Relaxed structures: ScRuP

One point defect at a time was put into ScRuP: P vacancy (next to 3 Ru and 6 Sc); Ru vacancy. The perfect cell has 27 atoms. Its lattice was held, and the atoms relaxed.

ScRuP (P-62m), relaxed in PBE (Quantum ESPRESSO):
{"group": "P-62m", "cell": {"a": 6.556, "c": 3.63}, "sites": [["P", "1a", 0, 0, 0], ["P", "2d", "1/3", "2/3", 0.5], ["Ru", "3g", 0, 0.7563, 0.5], ["Sc", "3f", 0, 0.4105, 0]]}

A neutral P vacancy (next to 3 Ru and 6 Sc) in ScRuP (P-62m), 27-atom cell, relaxed in PBE (Quantum ESPRESSO):
{"group": "R3", "cell": {"a": 11.356, "c": 10.891}, "sites": [["P", "3a", 0, 0, 0.326], ["P", "3a", 0, 0, 0.6735], ["P", "9b", 0.0013, 0.6649, 0.9994], ["P", "9b", 0.0187, 0.3474, 0.1676], ["Ru", "9b", 0.1608, 0.4071, 0.6705], ["Ru", "9b", 0.1616, 0.4161, 0.9858], ["Ru", "9b", 0.1668, 0.4156, 0.3462], ["Sc", "9b", 0.0501, 0.8604, 0.5013], ["Sc", "9b", 0.0603, 0.8625, 0.1578], ["Sc", "9b", 0.0663, 0.8648, 0.8381]]}

A neutral Ru vacancy in ScRuP (P-62m), 27-atom cell, relaxed in PBE (Quantum ESPRESSO):
26
Lattice="6.5564 0 3.6304 -3.2782 5.678 3.6304 -3.2782 -5.678 3.6304" pbc="T T T"
P 0.007 -0.012 1.798
P -0.006 -3.785 3.633
P 3.281 -1.887 3.633
P -3.247 -1.831 3.621
Ru -0.794 1.376 3.601
P -3.266 1.919 3.628
P 3.21 1.897 3.621
P -0.029 3.788 3.628
Ru -0.778 -1.394 3.664
Ru 1.597 -0.023 3.664
Sc -1.97 -3.369 5.42
Sc 3.902 0.021 5.42
Sc 1.372 -2.377 5.478
Sc -2.685 0.022 5.451
P 0.008 -0.015 5.456
Sc 1.323 2.336 5.451
Sc -1.935 3.352 5.469
Ru -0.818 -1.388 7.233
Ru 1.611 0.015 7.233
Ru -4.964 0.03 7.264
Ru -0.799 1.384 7.298
Ru 2.456 4.313 7.264
Sc 1.362 -2.359 9.017
Sc -2.669 -0.007 9.09
P 0.011 -0.019 9.09
Sc 1.34 2.308 9.09
